Relaxed structures: BaCaAu2As2

In BaCaAu2As2, every Ca atom was replaced by Mg, Cd or Pb. Each began in the structure of BaCaAu2As2, and the atoms and the lattice relaxed within its symmetry.

BaCaAu2As2 (P-3m1), relaxed in r2SCAN (VASP):
{"group": "P-3m1", "cell": {"a": 4.491, "c": 8.513}, "sites": [["As", "2d", "1/3", "2/3", 0.7342], ["Au", "2d", "1/3", "2/3", 0.2821], ["Ba", "1a", 0, 0, 0], ["Ca", "1b", 0, 0, 0.5]]}

BaCaAu2As2 (P-3m1), relaxed in PBEsol (GPAW):
{"group": "P-3m1", "cell": {"a": 4.47, "c": 8.381}, "sites": [["As", "2d", "1/3", "2/3", 0.7348], ["Au", "2d", "1/3", "2/3", 0.2843], ["Ba", "1a", 0, 0, 0], ["Ca", "1b", 0, 0, 0.5]]}

BaCaAu2As2 (P-3m1), relaxed in AM05 (SIESTA):
{"group": "P-3m1", "cell": {"a": 4.5, "c": 8.352}, "sites": [["As", "2d", "1/3", "2/3", 0.7353], ["Au", "2d", "1/3", "2/3", 0.2856], ["Ba", "1a", 0, 0, 0], ["Ca", "1b", 0, 0, 0.5]]}

BaMgAu2As2 (P-3m1), unstable to distortion according to a learned potential, relaxed in PBEsol (GPAW):
{"group": "P-3m1", "cell": {"a": 4.424, "c": 7.867}, "sites": [["As", "2d", "1/3", "2/3", 0.7367], ["Au", "2d", "1/3", "2/3", 0.3273], ["Ba", "1a", 0, 0, 0], ["Mg", "1b", 0, 0, 0.5]]}

BaMgAu2As2 (P-3m1), unstable to distortion according to a learned potential, relaxed in AM05 (SIESTA):
{"group": "P-3m1", "cell": {"a": 4.46, "c": 7.795}, "sites": [["As", "2d", "1/3", "2/3", 0.7384], ["Au", "2d", "1/3", "2/3", 0.3339], ["Ba", "1a", 0, 0, 0], ["Mg", "1b", 0, 0, 0.5]]}

BaCdAu2As2 (P-3m1), unstable to distortion according to a learned potential, relaxed in PBEsol (GPAW):
{"group": "P-3m1", "cell": {"a": 4.445, "c": 7.921}, "sites": [["As", "2d", "1/3", "2/3", 0.7444], ["Au", "2d", "1/3", "2/3", 0.3232], ["Ba", "1a", 0, 0, 0], ["Cd", "1b", 0, 0, 0.5]]}

BaCdAu2As2 (P-3m1), unstable to distortion according to a learned potential, relaxed in AM05 (SIESTA):
{"group": "P-3m1", "cell": {"a": 4.487, "c": 7.826}, "sites": [["As", "2d", "1/3", "2/3", 0.7452], ["Au", "2d", "1/3", "2/3", 0.3289], ["Ba", "1a", 0, 0, 0], ["Cd", "1b", 0, 0, 0.5]]}

BaPbAu2As2 (P-3m1), relaxed in PBEsol (GPAW):
{"group": "P-3m1", "cell": {"a": 4.466, "c": 8.6}, "sites": [["As", "2d", "1/3", "2/3", 0.7485], ["Au", "2d", "1/3", "2/3", 0.2817], ["Ba", "1a", 0, 0, 0], ["Pb", "1b", 0, 0, 0.5]]}

BaPbAu2As2 (P-3m1), relaxed in AM05 (SIESTA):
{"group": "P-3m1", "cell": {"a": 4.511, "c": 8.539}, "sites": [["As", "2d", "1/3", "2/3", 0.7498], ["Au", "2d", "1/3", "2/3", 0.2819], ["Ba", "1a", 0, 0, 0], ["Pb", "1b", 0, 0, 0.5]]}

BaPbAu2As2 (P-3m1), held on the lattice of BaCaAu2As2, relaxed in r2SCAN (VASP):
{"group": "P-3m1", "cell": {"a": 4.492, "c": 8.512}, "sites": [["As", "2d", "1/3", "2/3", 0.7482], ["Au", "2d", "1/3", "2/3", 0.2797], ["Ba", "1a", 0, 0, 0], ["Pb", "1b", 0, 0, 0.5]]}

BaPbAu2As2 (P-3m1), held on the lattice of BaCaAu2As2, relaxed in PBEsol (GPAW):
{"group": "P-3m1", "cell": {"a": 4.471, "c": 8.379}, "sites": [["As", "2d", "1/3", "2/3", 0.749], ["Au", "2d", "1/3", "2/3", 0.2827], ["Ba", "1a", 0, 0, 0], ["Pb", "1b", 0, 0, 0.5]]}

BaPbAu2As2 (P-3m1), held on the lattice of BaCaAu2As2, relaxed in AM05 (SIESTA):
{"group": "P-3m1", "cell": {"a": 4.502, "c": 8.344}, "sites": [["As", "2d", "1/3", "2/3", 0.7503], ["Au", "2d", "1/3", "2/3", 0.2832], ["Ba", "1a", 0, 0, 0], ["Pb", "1b", 0, 0, 0.5]]}
